Orthorhombic Pd2SO from first principles

Pd2SO was built from PdO (P42/mmc) by replacing 50% of the O by S in an ordered pattern.

How was it computed?
The geometry is from r2SCAN (VASP, 520 eV cutoff) under symmetry constraints. Values from PBEsol (VASP) follow a separate relaxation.

Computing times, on virtual CPUs of a shared Intel Xeon server
Method | k-points | One run
r2SCAN (VASP) | 9×9×9 | not given
PBEsol (VASP) | 9×9×9 | not given
r2SCAN+rVV10 (VASP) | 9×9×9 | not given
SCAN+rVV10 (VASP) | 9×9×9 | not given
PBEsol+DMFT (w2dynamics) | 8×8×8 | 14 min on 8 CPUs
One run is the wall time to compute the 8-atom cell from scratch, at fixed geometry with those k-points, plus any analysis of its bands, orbitals and charges, which differs between methods. DMFT's k-points and times are for primitive cells, which can have fewer atoms, and one run covers its bands and all the iterations of its loop.

The formation energy's elemental references include the S8 molecule. The thermal expansion is from quasi-harmonic theory to first order, for the perfect crystal. Against 74 measured crystals, r2SCAN's mean coefficient was typically 10% off, and one time in ten 30% or more. PBEsol's was no worse, at 9% and 21%. The phonons were computed in supercells, with k-meshes of their own and a smearing of 0.3 eV. The learned potential's expansion is only a rough guide: typically 10% off PBEsol's, and at times a third or more. A metal's electrons add a small part, which the learned potential leaves out. The heat capacity is that of harmonic phonons and any free electrons at the static lattice, with the work of expansion. Against 65 measured crystals, the heat capacity in r2SCAN or PBEsol was typically 1.5% off, and one time in ten 5% or more.

What does the calculation predict?
Method | Formation energy (eV/atom) | Volume per atom (Å³) | Mean linear thermal expansion coefficient at 300 K (10⁻⁶/K) | Heat capacity at constant pressure at 300 K (J/(K·mol of atoms))
r2SCAN | −0.472 | 15.47 | 5.26 | 21.3
PBEsol | −0.400 | 15.10 | 4.85 | 21.2

It has no band gap in r2SCAN, and the states at the Fermi level are mainly Pd d. The machine-learned potential PET-OMAD-S disagrees on the mean linear thermal expansion coefficient at 300 K, giving 9.57 × 10⁻⁶/K. Dynamical mean-field theory (PBEsol+DMFT in w2dynamics; U = 5.2 eV and J = 0.7 eV on Pd d; a static U of 8 eV on O p and 3 eV on S p) describes the paramagnet at 600 K. Such results depend on U and J, and some true Mott insulators stay metals. The paramagnet is a semimetal, or has a gap too narrow to survive at this temperature. It has no large unscreened d moment.

What is known of its stability?
At 0 K, r2SCAN finds no imaginary vibration at the zone centre. Its r2SCAN energy of mixing from PdO and PdS in the P42/mmc structure is +81 meV/atom.

Where are the atoms?
The crystal is orthorhombic (Fmmm). Its primitive cell in JSON:
{"lattice_angstrom": [[-3.2442, 3.2633, 0.0], [-3.2442, -3.2633, 0.0], [3.2442, 0.0, 5.8434]], "species": ["S", "S", "O", "O", "Pd", "Pd", "Pd", "Pd"], "fractional": [[0.1306, 0.1306, 0.2613], [0.3694, 0.3694, 0.7387], [0.6192, 0.6192, 0.2383], [0.8808, 0.8808, 0.7617], [0.25, 0.75, 0.0], [0.75, 0.25, 0.0], [0.9809, 0.9809, 0.5], [0.5191, 0.5191, 0.5]]}